Relaxed structures: Re2STe3

In Re2STe3, one S atom in 6 was replaced by P, Cl or Se. All runs used one cell of 36 atoms, in which the atoms and the lattice relaxed.

Re2STe3 (P-1), relaxed in r2SCAN+D3(BJ) (our DFT code):
{"group": "P-1", "cell": {"a": 6.9, "b": 6.958, "c": 7.086, "alpha": 91.05, "beta": 118.91, "gamma": 103.67}, "sites": [["Re", "2i", 0.013, 0.0042, 0.1986], ["Re", "2i", 0.4237, 0.0113, 0.1764], ["S", "2i", 0.2224, 0.2548, 0.0977], ["Te", "2i", 0.2283, 0.726, 0.8485], ["Te", "2i", 0.2492, 0.1998, 0.6305], ["Te", "2i", 0.2846, 0.7686, 0.4001]]}

Re2STe3 (P-1), relaxed in rVV10 (our DFT code):
{"group": "P-1", "cell": {"a": 6.982, "b": 7.02, "c": 7.211, "alpha": 118.93, "beta": 90.95, "gamma": 103.71}, "sites": [["Re", "2i", 0.0042, 0.0131, 0.1983], ["Re", "2i", 0.0113, 0.4231, 0.1759], ["S", "2i", 0.2579, 0.2224, 0.0975], ["Te", "2i", 0.2029, 0.2493, 0.6306], ["Te", "2i", 0.2358, 0.7158, 0.6], ["Te", "2i", 0.2785, 0.7719, 0.1516]]}

Re2STe3 (P-1), relaxed in vdW-DF3-opt2 (Quantum ESPRESSO):
{"group": "P-1", "cell": {"a": 6.923, "b": 6.94, "c": 7.114, "alpha": 91.1, "beta": 118.9, "gamma": 103.64}, "sites": [["Re", "2i", 0.0136, 0.0044, 0.1984], ["Re", "2i", 0.423, 0.012, 0.175], ["S", "2i", 0.2219, 0.2578, 0.0972], ["Te", "2i", 0.2262, 0.7201, 0.8464], ["Te", "2i", 0.2496, 0.2014, 0.6314], ["Te", "2i", 0.2853, 0.7648, 0.4008]]}

Re2STe3 (P-1), relaxed in HSE06+D3(BJ) (our DFT code):
{"group": "P-1", "cell": {"a": 6.624, "b": 6.793, "c": 6.965, "alpha": 118.84, "beta": 91.12, "gamma": 104.24}, "sites": [["Re", "2i", 0.0039, 0.0143, 0.2], ["Re", "2i", 0.0122, 0.4244, 0.1751], ["S", "2i", 0.2682, 0.2265, 0.0996], ["Te", "2i", 0.2088, 0.2534, 0.633], ["Te", "2i", 0.2415, 0.7161, 0.599], ["Te", "2i", 0.2872, 0.7792, 0.1573]]}

Re2STe3 (P-1), relaxed in rev-vdW-DF2 (CP2K):
{"group": "P-1", "cell": {"a": 6.96, "b": 7.011, "c": 7.16, "alpha": 90.93, "beta": 119.01, "gamma": 103.37}, "sites": [["Re", "2i", 0.0128, 0.0042, 0.1971], ["Re", "2i", 0.4222, 0.0116, 0.1754], ["S", "2i", 0.2197, 0.254, 0.0964], ["Te", "2i", 0.2301, 0.7217, 0.8505], ["Te", "2i", 0.2478, 0.2013, 0.6301], ["Te", "2i", 0.2853, 0.7648, 0.4005]]}

P substituting for S in Re2STe3 (P-1), 1 in 6, relaxed in r2SCAN+D3(BJ) (our DFT code):
36
Lattice="-1.8065 -5.0783 -6.6021 1.7406 -7.388 6.4817 -8.5854 -1.155 6.4851" pbc="T T T"
Te -0.928 -6.872 -1.899
S -4.266 -6.562 -1.782
Te -2.499 -3.48 -1.578
Re -5.788 -7.323 -0.17
Re -0.665 -11.231 -0.097
Re -2.892 -7.462 -0.111
Re -1.187 -5.151 0.009
Re -8.091 -5.15 -0.033
Re -4.085 -5.003 -0.048
Te -7.752 -8.756 1.187
Te -0.837 -8.766 1.222
Te -4.253 -2.528 1.263
Te -4.465 -8.99 1.423
Te -0.967 -2.749 1.5
P -9.619 -5.897 1.627
S -2.713 -5.903 1.625
Te -2.598 -11.818 1.694
Te -6.062 -5.592 1.733
Te -2.602 -8.024 4.633
S -5.937 -7.72 4.742
Te -6.032 -1.805 4.662
S 0.969 -7.716 4.772
Te -7.67 -10.866 4.853
Te -4.187 -4.63 4.956
Te -4.392 -11.089 5.095
Te -7.813 -4.87 5.139
Te -0.917 -4.849 5.174
Re -4.565 -8.617 6.414
Re -7.466 -8.477 6.35
Re -0.557 -8.472 6.392
Re -2.865 -6.301 6.543
Re -5.764 -6.163 6.478
Re -7.992 -2.386 6.455
Te -6.149 -10.155 7.932
S -4.391 -7.06 8.152
Te -7.728 -6.748 8.256

P substituting for S in Re2STe3 (P-1), 1 in 6, relaxed in rVV10 (our DFT code):
36
Lattice="-1.8459 -5.172 -6.6714 1.783 -7.5119 6.5389 -8.7241 -1.1665 6.5324" pbc="T T T"
Te -0.938 -6.992 -1.943
S -4.335 -6.675 -1.822
Te -2.538 -3.542 -1.62
Re -5.884 -7.447 -0.187
Re -0.67 -11.43 -0.108
Re -2.941 -7.589 -0.123
Re -8.235 -5.241 -0.051
Re -4.153 -5.091 -0.059
Re -1.208 -5.243 0.003
Te -7.887 -8.905 1.194
Te -0.852 -8.916 1.241
Te -4.329 -2.569 1.281
Te -4.544 -9.144 1.443
Te -0.985 -2.794 1.531
P -9.786 -5.997 1.633
S -2.761 -6.005 1.642
Te -2.645 -12.023 1.716
Te -6.168 -5.688 1.754
Te -2.63 -8.158 4.646
Te -6.123 -1.829 4.675
S -6.025 -7.849 4.76
S 0.999 -7.844 4.801
Te -7.786 -11.049 4.857
Te -4.246 -4.706 4.97
Te -4.451 -11.277 5.112
Te -7.933 -4.949 5.156
Te -0.917 -4.928 5.202
Re -7.58 -8.614 6.393
Re -0.551 -8.611 6.445
Re -4.633 -8.758 6.461
Re -5.85 -6.265 6.525
Re -8.122 -2.415 6.501
Re -2.905 -6.407 6.593
Te -6.245 -10.324 8.01
S -4.457 -7.176 8.227
Te -7.853 -6.857 8.337

P substituting for S in Re2STe3 (P-1), 1 in 6, relaxed in vdW-DF3-opt2 (Quantum ESPRESSO):
36
Lattice="-1.8209 -5.1005 -6.5947 1.7549 -7.415 6.4702 -8.6055 -1.1571 6.4624" pbc="T T T"
Te -0.929 -6.902 -1.938
S -4.274 -6.581 -1.805
Te -2.5 -3.484 -1.604
Re -5.805 -7.342 -0.185
Re -0.663 -11.278 -0.099
Re -2.905 -7.49 -0.119
Re -4.095 -5.024 -0.053
Re -8.122 -5.181 -0.038
Re -1.192 -5.179 0.012
Te -7.781 -8.787 1.182
Te -0.842 -8.798 1.226
Te -4.268 -2.534 1.265
Te -4.487 -9.036 1.434
Te -0.977 -2.769 1.518
P -9.658 -5.929 1.635
S -2.728 -5.932 1.635
Te -2.61 -11.861 1.721
Te -6.082 -5.61 1.758
Te -2.601 -8.059 4.58
Te -6.04 -1.814 4.608
S -5.943 -7.743 4.706
S 0.986 -7.737 4.743
Te -7.68 -10.897 4.81
Te -4.185 -4.637 4.915
Te -4.397 -11.134 5.067
Te -7.828 -4.889 5.105
Te -0.907 -4.869 5.151
Re -7.48 -8.499 6.323
Re -4.575 -8.647 6.393
Re -0.549 -8.494 6.37
Re -8.014 -2.391 6.428
Re -2.868 -6.333 6.529
Re -5.771 -6.186 6.458
Te -6.167 -10.203 7.932
S -4.403 -7.091 8.147
Te -7.746 -6.766 8.268

P substituting for S in Re2STe3 (P-1), 1 in 6, relaxed in HSE06+D3(BJ) (our DFT code):
36
Lattice="-1.7928 -4.9966 -6.2854 1.71 -7.256 6.1653 -8.4504 -1.1446 6.1612" pbc="T T T"
Te -0.926 -6.767 -1.892
S -4.205 -6.452 -1.784
Te -2.453 -3.408 -1.565
Re -5.715 -7.196 -0.177
Re -0.672 -11.031 -0.098
Re -2.861 -7.348 -0.112
Re -4.027 -4.914 -0.054
Re -7.967 -5.082 -0.03
Re -1.17 -5.073 0.014
Te -7.644 -8.612 1.17
Te -0.834 -8.614 1.21
Te -4.189 -2.488 1.25
Te -4.421 -8.861 1.401
Te -0.967 -2.723 1.479
P -9.488 -5.818 1.623
S -2.686 -5.812 1.621
Te -2.574 -11.604 1.681
Te -5.971 -5.486 1.719
Te -2.573 -7.907 4.323
S -5.848 -7.589 4.422
Te -5.94 -1.797 4.354
S 0.954 -7.574 4.458
Te -7.552 -10.669 4.553
Te -4.114 -4.534 4.649
Te -4.339 -10.907 4.787
Te -7.699 -4.796 4.824
Te -0.906 -4.769 4.867
Re -7.364 -8.33 6.025
Re -4.505 -8.483 6.095
Re -0.563 -8.316 6.068
Re -7.87 -2.365 6.132
Re -2.819 -6.202 6.224
Re -5.677 -6.052 6.153
Te -6.074 -10.005 7.597
S -4.333 -6.947 7.827
Te -7.608 -6.622 7.923

P substituting for S in Re2STe3 (P-1), 1 in 6, relaxed in rev-vdW-DF2 (CP2K):
36
Lattice="-1.8338 -5.1403 -6.707 1.7847 -7.4419 6.5517 -8.6388 -1.1363 6.542" pbc="T T T"
Te -0.917 -6.922 -1.967
S -4.283 -6.615 -1.825
Te -2.51 -3.506 -1.638
Re -5.819 -7.377 -0.212
Re -0.651 -11.345 -0.127
Re -2.909 -7.518 -0.141
Re -8.165 -5.194 -0.065
Re -4.11 -5.054 -0.074
Re -1.199 -5.202 -0.006
Te -7.814 -8.828 1.164
Te -0.84 -8.847 1.222
Te -4.293 -2.547 1.269
Te -4.498 -9.069 1.427
Te -0.978 -2.775 1.532
S -2.737 -5.957 1.611
P -9.704 -5.942 1.607
Te -2.616 -11.939 1.7
Te -6.112 -5.651 1.746
Te -2.585 -8.063 4.64
Te -6.053 -1.78 4.678
Te -7.695 -10.938 4.844
S -5.949 -7.765 4.777
S 1.016 -7.767 4.828
Te -4.191 -4.648 4.971
Te -4.389 -11.168 5.111
Te -7.845 -4.884 5.16
Te -0.889 -4.874 5.217
Re -7.49 -8.523 6.387
Re -0.523 -8.526 6.448
Re -4.576 -8.664 6.461
Re -5.784 -6.204 6.529
Re -8.041 -2.368 6.51
Re -2.871 -6.344 6.605
Te -6.174 -10.225 8.015
S -4.41 -7.105 8.215
Te -7.774 -6.797 8.346

Cl substituting for S in Re2STe3 (P-1), 1 in 6, relaxed in r2SCAN+D3(BJ) (our DFT code):
36
Lattice="-1.8023 -5.067 -6.7249 1.7335 -7.3246 6.5641 -8.5826 -1.1317 6.5929" pbc="T T T"
Te -0.925 -6.833 -1.945
S -4.259 -6.522 -1.823
Te -2.507 -3.444 -1.616
Re -2.892 -7.43 -0.153
Re -5.782 -7.278 -0.208
Re -0.668 -11.159 -0.109
Re -4.082 -4.974 -0.072
Re -8.08 -5.101 0.002
Re -1.183 -5.118 -0.01
Te -7.729 -8.716 1.168
Te -0.838 -8.711 1.204
Te -4.253 -2.523 1.275
Te -4.46 -8.947 1.402
Te -0.998 -2.766 1.507
S -2.71 -5.885 1.593
Te -2.66 -11.771 1.682
Cl -9.607 -5.886 1.711
Te -6.012 -5.567 1.734
Te -2.61 -7.964 4.694
S -5.94 -7.638 4.807
Te -6.027 -1.735 4.784
Te -7.67 -10.773 4.941
S 0.962 -7.645 4.874
Te -4.176 -4.58 5.007
Te -4.418 -11.016 5.156
Te -7.821 -4.788 5.211
Te -0.899 -4.83 5.245
Re -7.466 -8.399 6.415
Re -4.573 -8.553 6.477
Re -0.565 -8.405 6.461
Re -2.867 -6.249 6.622
Re -5.759 -6.094 6.556
Re -7.984 -2.363 6.57
Te -6.151 -10.054 8.041
S -4.397 -7.009 8.227
Te -7.719 -6.69 8.349

Cl substituting for S in Re2STe3 (P-1), 1 in 6, relaxed in rVV10 (our DFT code):
36
Lattice="-1.8397 -5.1661 -6.7773 1.7758 -7.4444 6.5959 -8.7243 -1.1369 6.6218" pbc="T T T"
Te -0.935 -6.955 -1.992
S -4.326 -6.634 -1.866
Te -2.548 -3.505 -1.659
Re -2.941 -7.558 -0.167
Re -5.877 -7.401 -0.229
Re -0.675 -11.356 -0.132
Re -4.148 -5.062 -0.086
Re -8.22 -5.187 -0.016
Re -1.203 -5.21 -0.021
Te -7.866 -8.864 1.166
Te -0.852 -8.866 1.213
Te -4.331 -2.564 1.292
Te -4.538 -9.103 1.418
Te -1.016 -2.81 1.534
S -2.755 -5.987 1.608
Te -2.702 -11.98 1.695
Cl -9.772 -5.986 1.74
Te -6.121 -5.666 1.754
Te -2.64 -8.091 4.681
S -6.031 -7.76 4.8
Te -6.116 -1.747 4.776
Te -7.787 -10.951 4.92
S 0.992 -7.77 4.875
Te -4.236 -4.648 5.001
Te -4.477 -11.2 5.148
Te -7.943 -4.859 5.206
Te -0.903 -4.905 5.251
Re -7.584 -8.531 6.433
Re -4.642 -8.69 6.498
Re -0.559 -8.539 6.487
Re -5.848 -6.191 6.579
Re -8.119 -2.391 6.597
Re -2.909 -6.35 6.651
Te -6.249 -10.219 8.092
S -4.466 -7.122 8.278
Te -7.846 -6.796 8.406

Cl substituting for S in Re2STe3 (P-1), 1 in 6, relaxed in vdW-DF3-opt2 (Quantum ESPRESSO):
36
Lattice="-1.8128 -5.093 -6.71 1.746 -7.3486 6.5386 -8.6072 -1.1287 6.565" pbc="T T T"
Te -0.927 -6.867 -1.98
S -4.265 -6.54 -1.846
Te -2.509 -3.449 -1.641
Re -2.904 -7.458 -0.161
Re -5.8 -7.293 -0.222
Re -0.667 -11.207 -0.117
Re -4.089 -4.994 -0.077
Re -8.105 -5.133 -0.007
Re -1.188 -5.147 -0.009
Te -7.756 -8.747 1.163
Te -0.84 -8.742 1.206
Te -4.271 -2.528 1.277
Te -4.484 -8.99 1.414
Te -1.005 -2.784 1.524
S -2.722 -5.914 1.604
Te -2.664 -11.809 1.701
Cl -9.647 -5.915 1.699
Te -6.036 -5.583 1.761
Te -2.612 -7.994 4.629
Te -6.039 -1.745 4.718
S -5.95 -7.657 4.76
S 0.974 -7.663 4.83
Te -7.682 -10.801 4.883
Te -4.179 -4.579 4.958
Te -4.422 -11.057 5.113
Te -7.839 -4.805 5.173
Te -0.899 -4.845 5.212
Re -4.586 -8.58 6.445
Re -7.483 -8.418 6.38
Re -0.559 -8.424 6.43
Re -5.769 -6.114 6.527
Re -8.013 -2.362 6.538
Re -2.874 -6.277 6.598
Te -6.17 -10.1 8.03
S -4.412 -7.038 8.213
Te -7.74 -6.707 8.354

Cl substituting for S in Re2STe3 (P-1), 1 in 6, relaxed in rev-vdW-DF2 (CP2K):
36
Lattice="-1.8246 -5.1267 -6.8043 1.7762 -7.3853 6.6166 -8.644 -1.1145 6.6357" pbc="T T T"
Te -0.915 -6.887 -2.005
S -4.276 -6.574 -1.857
Te -2.519 -3.474 -1.668
Re -2.909 -7.487 -0.174
Re -5.812 -7.332 -0.24
Re -0.652 -11.277 -0.138
Re -4.105 -5.025 -0.09
Re -1.192 -5.172 -0.02
Re -8.152 -5.141 -0.027
Te -7.793 -8.785 1.153
Te -0.839 -8.796 1.207
Te -4.296 -2.539 1.286
Te -4.492 -9.027 1.415
Te -1.005 -2.788 1.537
S -2.731 -5.94 1.588
Te -2.668 -11.892 1.695
Cl -9.694 -5.929 1.68
Te -6.069 -5.625 1.754
Te -2.599 -8.011 4.69
S -5.958 -7.688 4.832
Te -6.051 -1.716 4.782
Te -7.7 -10.849 4.923
S 1.003 -7.707 4.91
Te -4.186 -4.601 5.011
Te -4.413 -11.102 5.164
Te -7.86 -4.81 5.223
Te -0.882 -4.861 5.273
Re -7.498 -8.449 6.443
Re -4.589 -8.606 6.514
Re -0.533 -8.467 6.505
Re -5.783 -6.141 6.595
Re -8.045 -2.347 6.609
Re -2.877 -6.297 6.671
Te -6.181 -10.131 8.112
S -4.42 -7.058 8.279
Te -7.77 -6.741 8.429

Se substituting for S in Re2STe3 (P-1), 1 in 6, relaxed in r2SCAN+D3(BJ) (our DFT code):
36
Lattice="-1.7946 -5.0608 -6.7621 1.7365 -7.3527 6.6263 -8.595 -1.1398 6.6504" pbc="T T T"
Te -0.927 -6.855 -1.908
S -4.258 -6.525 -1.798
Te -2.502 -3.456 -1.594
Re -5.786 -7.285 -0.185
Re -0.665 -11.179 -0.089
Re -2.887 -7.434 -0.127
Re -4.076 -4.977 -0.052
Re -8.067 -5.112 -0.009
Re -1.179 -5.126 0.003
Te -7.733 -8.728 1.197
Te -0.833 -8.719 1.232
Te -4.258 -2.516 1.281
Te -4.467 -8.949 1.422
Te -0.99 -2.753 1.505
S -2.705 -5.886 1.617
Te -2.632 -11.777 1.685
Te -6.02 -5.569 1.74
Se -9.608 -5.878 1.763
Te -2.612 -7.98 4.761
Te -6.046 -1.769 4.831
S -5.949 -7.669 4.877
S 0.967 -7.669 4.928
Te -7.67 -10.818 5.008
Te -4.19 -4.602 5.077
Te -4.397 -11.039 5.218
Te -7.825 -4.824 5.274
Te -0.916 -4.836 5.303
Re -4.573 -8.575 6.544
Re -7.473 -8.431 6.494
Re -0.569 -8.433 6.528
Re -5.769 -6.121 6.625
Re -8.001 -2.375 6.62
Re -2.873 -6.267 6.683
Te -6.143 -10.084 8.102
S -4.399 -7.031 8.294
Te -7.725 -6.715 8.413

Se substituting for S in Re2STe3 (P-1), 1 in 6, relaxed in rVV10 (our DFT code):
36
Lattice="-1.8337 -5.1613 -6.8037 1.7778 -7.4692 6.644 -8.7371 -1.1449 6.6662" pbc="T T T"
Te -0.938 -6.978 -1.956
S -4.328 -6.636 -1.843
Te -2.542 -3.514 -1.638
Re -5.884 -7.408 -0.207
Re -0.673 -11.375 -0.112
Re -2.938 -7.562 -0.144
Re -4.145 -5.065 -0.067
Re -8.209 -5.203 -0.031
Re -1.201 -5.218 -0.008
Te -7.871 -8.877 1.195
Te -0.849 -8.872 1.24
Te -4.335 -2.558 1.297
Te -4.547 -9.104 1.434
Te -1.009 -2.801 1.532
S -2.753 -5.989 1.63
Te -2.679 -11.983 1.694
Se -9.777 -5.978 1.774
Te -6.128 -5.666 1.757
Te -2.644 -8.105 4.735
Te -6.139 -1.785 4.81
S -6.04 -7.787 4.858
S 0.996 -7.788 4.915
Te -7.79 -10.991 4.971
Te -4.251 -4.668 5.056
Te -4.459 -11.218 5.193
Te -7.949 -4.895 5.257
Te -0.92 -4.908 5.295
Re -7.59 -8.562 6.499
Re -0.565 -8.564 6.54
Re -4.644 -8.71 6.551
Re -5.859 -6.216 6.635
Re -8.134 -2.399 6.632
Re -2.916 -6.366 6.696
Te -6.241 -10.248 8.139
S -4.468 -7.142 8.331
Te -7.854 -6.819 8.457

Se substituting for S in Re2STe3 (P-1), 1 in 6, relaxed in vdW-DF3-opt2 (Quantum ESPRESSO):
36
Lattice="-1.8067 -5.0787 -6.7436 1.7505 -7.3855 6.6126 -8.6181 -1.1454 6.624" pbc="T T T"
Te -0.928 -6.893 -1.94
S -4.266 -6.545 -1.815
Te -2.503 -3.461 -1.615
Re -5.804 -7.305 -0.192
Re -0.661 -11.226 -0.084
Re -2.9 -7.463 -0.128
Re -4.086 -4.999 -0.052
Re -1.184 -5.156 0.008
Re -8.096 -5.142 -0.012
Te -7.762 -8.756 1.199
Te -0.836 -8.75 1.242
Te -4.275 -2.519 1.285
Te -4.489 -8.992 1.442
Te -0.999 -2.771 1.525
S -2.718 -5.915 1.633
Te -2.64 -11.818 1.721
Se -9.645 -5.906 1.774
Te -6.042 -5.584 1.77
Te -2.612 -8.021 4.709
S -5.956 -7.696 4.841
Te -6.059 -1.784 4.772
S 0.983 -7.696 4.897
Te -7.681 -10.856 4.965
Te -4.19 -4.615 5.035
Te -4.401 -11.091 5.192
Te -7.842 -4.851 5.242
Te -0.91 -4.864 5.279
Re -4.585 -8.61 6.523
Re -7.489 -8.458 6.468
Re -0.561 -8.46 6.508
Re -5.778 -6.149 6.605
Re -8.025 -2.383 6.592
Re -2.877 -6.303 6.669
Te -6.163 -10.135 8.102
S -4.412 -7.067 8.29
Te -7.745 -6.737 8.425

Se substituting for S in Re2STe3 (P-1), 1 in 6, relaxed in HSE06+D3(BJ) (our DFT code):
36
Lattice="-1.7706 -4.975 -6.4147 1.7007 -7.232 6.2921 -8.4618 -1.1331 6.3132" pbc="T T T"
Te -0.928 -6.771 -1.885
S -4.194 -6.417 -1.786
Te -2.458 -3.383 -1.569
Re -5.71 -7.161 -0.177
Re -0.662 -10.984 -0.087
Re -2.854 -7.323 -0.111
Re -1.158 -5.051 0.012
Re -7.938 -5.045 -0.006
Re -4.014 -4.89 -0.046
Te -7.619 -8.583 1.198
Te -0.824 -8.572 1.231
Te -4.189 -2.472 1.277
Te -4.418 -8.821 1.419
Te -0.984 -2.721 1.491
S -2.669 -5.793 1.626
Te -2.59 -11.561 1.688
Te -5.928 -5.462 1.738
Se -9.463 -5.791 1.758
Te -2.589 -7.873 4.44
Te -5.959 -1.772 4.498
S -5.862 -7.547 4.551
S 0.941 -7.541 4.59
Te -7.549 -10.631 4.692
Te -4.12 -4.517 4.76
Te -4.342 -10.868 4.9
Te -7.711 -4.763 4.952
Te -0.913 -4.764 4.978
Re -4.514 -8.45 6.219
Re -7.371 -8.293 6.166
Re -0.577 -8.285 6.193
Re -5.682 -6.02 6.291
Re -7.882 -2.355 6.28
Re -2.827 -6.178 6.353
Te -6.068 -9.945 7.758
S -4.339 -6.925 7.962
Te -7.604 -6.593 8.075

Se substituting for S in Re2STe3 (P-1), 1 in 6, relaxed in rev-vdW-DF2 (CP2K):
36
Lattice="-1.8201 -5.1164 -6.8416 1.7789 -7.4161 6.6865 -8.6543 -1.1289 6.6943" pbc="T T T"
Te -0.918 -6.911 -1.966
S -4.278 -6.58 -1.83
Te -2.515 -3.485 -1.646
Re -5.82 -7.341 -0.214
Re -0.653 -11.294 -0.107
Re -2.906 -7.492 -0.147
Re -4.103 -5.029 -0.069
Re -8.138 -5.155 -0.035
Re -1.191 -5.179 -0.005
Te -7.799 -8.799 1.186
Te -0.836 -8.801 1.239
Te -4.301 -2.532 1.29
Te -4.501 -9.028 1.437
Te -1 -2.779 1.538
S -2.729 -5.94 1.612
Te -2.648 -11.898 1.705
Se -9.694 -5.921 1.758
Te -6.073 -5.625 1.762
Te -2.6 -8.031 4.762
Te -6.073 -1.757 4.833
S -5.967 -7.722 4.907
Te -7.702 -10.901 4.999
S 1.009 -7.732 4.974
Te -4.2 -4.63 5.085
Te -4.396 -11.13 5.233
Te -7.865 -4.852 5.29
Te -0.893 -4.873 5.337
Re -7.503 -8.486 6.527
Re -4.589 -8.632 6.585
Re -0.538 -8.497 6.578
Re -2.883 -6.319 6.735
Re -5.793 -6.172 6.669
Re -8.056 -2.366 6.661
Te -6.172 -10.162 8.178
S -4.421 -7.084 8.349
Te -7.776 -6.77 8.498
